Relaxed structures: In4AlAs3Sb2

In In4AlAs3Sb2, a fraction x of the As atoms was replaced by N. Every composition used one cell of 10 atoms with 3 of these sites, and the atoms and the lattice relaxed.

In4AlAs2NSb2 (Cm), unstable to distortion according to a learned potential, relaxed in PBEsol:
{"group": "Cm", "cell": {"a": 14.039, "b": 4.092, "c": 10.328, "beta": 120.45}, "sites": [["Al", "2a", 0.0598, 0.5, 0.101], ["As", "2a", 0.0827, 0.5, 0.3556], ["As", "2a", 0.2118, 0, 0.8002], ["In", "2a", 0.0334, 0, 0.8288], ["In", "2a", 0.183, 0, 0.5276], ["In", "2a", 0.3365, 0.5, 0.9505], ["In", "2a", 0.3976, 0, 0.357], ["N", "2a", 0.014, 0, 0.0278], ["Sb", "2a", 0.2712, 0.5, 0.1685], ["Sb", "2a", 0.4099, 0, 0.633]]}

In4AlAsN2Sb2 (Cm), relaxed in PBEsol:
{"group": "Cm", "cell": {"a": 13.658, "b": 3.96, "c": 9.731, "beta": 119.57}, "sites": [["Al", "2a", 0.4081, 0, 0.7953], ["As", "2a", 0.4951, 0.5, 0.964], ["In", "2a", 0.0748, 0.5, 0.653], ["In", "2a", 0.22, 0, 0.1197], ["In", "2a", 0.3294, 0.5, 0.4711], ["In", "2a", 0.449, 0.5, 0.1989], ["N", "2a", 0.3019, 0.5, 0.2307], ["N", "2a", 0.3992, 0, 0.597], ["Sb", "2a", 0.0977, 0.5, 0.3883], ["Sb", "2a", 0.2249, 0, 0.832]]}

In4AlN3Sb2 (Cm), relaxed in r2SCAN:
{"group": "Cm", "cell": {"a": 14.563, "b": 3.37, "c": 10.246, "beta": 123.26}, "sites": [["Al", "2a", 0.0326, 0.5, 0.17], ["In", "2a", 0.1241, 0, 0.8472], ["In", "2a", 0.1729, 0, 0.5108], ["In", "2a", 0.3403, 0.5, 0.8606], ["In", "2a", 0.4155, 0, 0.3596], ["N", "2a", 0.0731, 0.5, 0.3797], ["N", "2a", 0.2319, 0, 0.7596], ["N", "2a", 0.4785, 0.5, 0.0845], ["Sb", "2a", 0.2226, 0.5, 0.1439], ["Sb", "2a", 0.4084, 0, 0.6342]]}

In4AlN3Sb2 (Cm), relaxed in PBEsol:
{"group": "Cm", "cell": {"a": 14.473, "b": 3.356, "c": 10.156, "beta": 122.85}, "sites": [["Al", "2a", 0.033, 0.5, 0.1689], ["In", "2a", 0.1237, 0, 0.8483], ["In", "2a", 0.173, 0, 0.51], ["In", "2a", 0.3403, 0.5, 0.859], ["In", "2a", 0.4157, 0, 0.3605], ["N", "2a", 0.0733, 0.5, 0.3799], ["N", "2a", 0.2315, 0, 0.7592], ["N", "2a", 0.4783, 0.5, 0.0826], ["Sb", "2a", 0.2228, 0.5, 0.145], ["Sb", "2a", 0.4085, 0, 0.6365]]}
